Nb2Zr2CN (P4mm)

Nb2Zr2CN was modelled from Nb2Cr2CN (P4mm; itself made from NbCrN by substitution) by replacing Cr by Zr.

Structure relaxed by PBEsol in the program VASP.

Computing times, on virtual CPUs of a shared server
Method | k-points | One run
PBEsol (VASP) | 13×13×6 | 4.2 min on 1 CPU
One run is the wall time to compute the 6-atom cell from scratch, at fixed geometry with those k-points, plus any analysis of its bands, orbitals and charges, which differs between methods.

The cell's proportions changed by 23% as it relaxed. The formation energy's elemental references include diamond-cubic C. The plasma energy is the unscreened one, from the bands' slopes on the Fermi surface, which was sampled on a fine grid of its own, and not on the k-mesh. It is not the plasmon's energy, which is shifted by transitions between bands. Among metals that have been measured, Drude fits to optical data mostly come within 10% of such values for simple and noble metals. They are up to about 40% lower for transition metals and their compounds, and lower still for strongly correlated ones. The mean over directions is a root mean square, and can be far from the value in any one direction: here the values in the basal plane and along c differ by a factor of up to 2.1. The product ρλ of resistivity and mean free path follows from the Fermi surface alone, which was sampled on a fine grid of its own, and not on the k-mesh. It assumes one mean free path λ for all electrons, and gives neither ρ nor λ by itself. The smaller it is, the less resistivity a thin film's or wire's surfaces add. As a guide to real films it is rough: among metals that have been measured, fits to resistivity against thickness match it for some, and are larger for most, at times tenfold. The mean over directions is a harmonic one, and can be far from the value in any one direction: here the values in the basal plane and along c differ by a factor of up to 2.8.

data_Nb2Zr2CN
_symmetry_space_group_name_H-M 'P4mm'
_symmetry_Int_Tables_number 99
_cell_length_a 3.121
_cell_length_b 3.121
_cell_length_c 9.09
_cell_angle_alpha 90
_cell_angle_beta 90
_cell_angle_gamma 90
loop_
_atom_site_label
_atom_site_fract_x
_atom_site_fract_y
_atom_site_fract_z
C1 0.5 0.5 0.8723
N1 0 0 0.1273
Zr1 0 0 0.375
Zr2 0.5 0.5 0.6215
Nb1 0.5 0.5 0.1126
Nb2 0 0 0.8912

Formation energy (eV/atom): PBEsol gives −0.729
Volume per atom (Å³): PBEsol gives 14.75
Drude plasma energy (mean over directions), in eV: PBEsol gives 4.30
Resistivity times mean free path, ρλ (mean over directions), in 10⁻¹⁶ Ω m²: PBEsol gives 11.6

It has no band gap in PBEsol, and the states at the Fermi level are mainly Zr d and Nb d.